Relaxed structures: MnNi2Sb

In MnNi2Sb, every Ni atom was replaced by Co or Pd. Each began in the structure of MnNi2Sb, and the atoms and the lattice relaxed within its symmetry.

MnPd2Sb (Fm-3m), spin-polarized, unstable to distortion according to a learned potential, relaxed in r2SCAN (GPAW):
{"group": "Fm-3m", "cell": {"a": 6.455}, "sites": [["Mn", "4a", 0, 0, 0], ["Pd", "8c", 0.25, 0.25, 0.25], ["Sb", "4b", 0, 0, 0.5]]}

MnPd2Sb (Fm-3m), held on the lattice of MnNi2Sb, spin-polarized, relaxed in PBEsol (VASP):
{"group": "Fm-3m", "cell": {"a": 5.969}, "sites": [["Mn", "4a", 0, 0, 0], ["Pd", "8c", 0.25, 0.25, 0.25], ["Sb", "4b", 0, 0, 0.5]]}

MnPd2Sb (Fm-3m), held on the lattice of MnNi2Sb, spin-polarized, relaxed in PBE (GPAW):
{"group": "Fm-3m", "cell": {"a": 6.057}, "sites": [["Mn", "4a", 0, 0, 0], ["Pd", "8c", 0.25, 0.25, 0.25], ["Sb", "4b", 0, 0, 0.5]]}
